Trigonal SnZn3Se3Te from first principles

SnZn3Se3Te was derived from MgZn3Se3Te (R3m; itself made from ZnSe by substitution) by replacing Mg by Sn.

How was it computed?
The geometry is from r2SCAN (VASP, 450 eV cutoff) under symmetry constraints. Values from PBEsol (VASP) and the machine-learned potential MACE-MPA-0 follow a separate relaxation.

Computing times, on virtual CPUs of a shared Intel Xeon server
Method | k-points | One run
r2SCAN (VASP) | 10×10×10 | 4.4 min on 16 CPUs
PBEsol (VASP) | 10×10×10 | 2.7 min on 4 CPUs
HSE06 (VASP) | 6×6×6 | 78 min on 16 CPUs
MACE-MPA-0 | n/a | under 1 s on 1 CPU
One run is the wall time to compute the 8-atom cell from scratch, at fixed geometry with those k-points, plus any analysis of its bands, orbitals and charges, which differs between methods.

A machine-learned potential finds that this structure, once disturbed, distorts and gains at least 40 meV per atom. The density of states is a broadened average over interpolated bands, and can be 20% or more from the value at the Fermi level itself.

What does the calculation predict?
Method | Formation energy (eV/atom) | Volume per atom (Å³) | Density of states at E_F (states/eV per atom)
r2SCAN | −0.565 | 27.42 | 0.16
PBEsol | −0.430 | 26.77 | 0.18
MACE-MPA-0 | −0.528 | 28.13 | n/a

It has no band gap in r2SCAN.

What is known of its stability?
At 0 K, MACE-MPA-0 finds almost no stiffness against one strain.

Where are the atoms?
data_SnZn3Se3Te
_symmetry_space_group_name_H-M 'R3m'
_symmetry_Int_Tables_number 160
_cell_length_a 4.099
_cell_length_b 4.099
_cell_length_c 45.23
_cell_angle_alpha 90
_cell_angle_beta 90
_cell_angle_gamma 120
loop_
_atom_site_label
_atom_site_fract_x
_atom_site_fract_y
_atom_site_fract_z
Sn1 0 0 0.2541
Zn1 0 0 0.0103
Zn2 0 0 0.7481
Zn3 0 0 0.4856
Se1 0 0 0.6922
Se2 0 0 0.4303
Se3 0 0 0.9544
Te1 0 0 0.1752